Computed properties of RuCoB2 (I-4m2)

RuCoB2 was modelled from FeCoB2 (I-4m2; itself made from FeB by substitution) by replacing Fe by Ru.

The DFT code relaxed the cell in PBEsol, with the DFT code's soft PAW datasets, plane waves to 420 eV, Gaussian smearing of 0.1 eV. A copy was also relaxed with the machine-learned potential PET-OMat-S.

Computing times, on virtual CPUs of a shared Intel Xeon (Granite Rapids) server
Method | k-points | One run
PBEsol | 13×13×13 | 1.8 min on 1 CPU
r2SCAN | 13×13×13 | 2.9 min on 1 CPU
PET-OMat-S | n/a | under 1 s on 1 CPU
One run is the wall time to compute the 8-atom cell from scratch, at fixed geometry with those k-points, plus any analysis of its bands, orbitals and charges, which differs between methods.

The density of states is a broadened average over interpolated bands, and can be 20% or more from the value at the Fermi level itself. The properties listed below are for a state with no moment on Co.

Method | Formation energy (eV/atom) | Volume per atom (Å³) | Bulk modulus (GPa) | Density of states at E_F (states/eV per atom)
PBEsol | −0.308 | 8.63 | n/a | 0.51
PET-OMat-S | −0.240 | 8.90 | 268 | n/a

It has no band gap in PBEsol, and the states at the Fermi level are mainly Ru d and Co d.

At 0 K, PET-OMat-S finds no imaginary vibration in a supercell of 32 atoms.

The crystal is tetragonal (I-4m2). Its primitive cell in extended XYZ format, in Å:
8
Lattice="0 -2.9332 0 -2.9332 0 0 1.4666 -1.4666 -8.0288" pbc="T T T"
B -1.467 -1.467 -2.287
B 0 -1.467 -6.804
B 0 -1.467 -1.225
B 0 -2.933 -5.742
Ru 0 -2.933 -2.995
Ru -1.467 -1.467 -5.034
Co -1.467 -2.933 -7.239
Co -1.467 -2.933 -0.79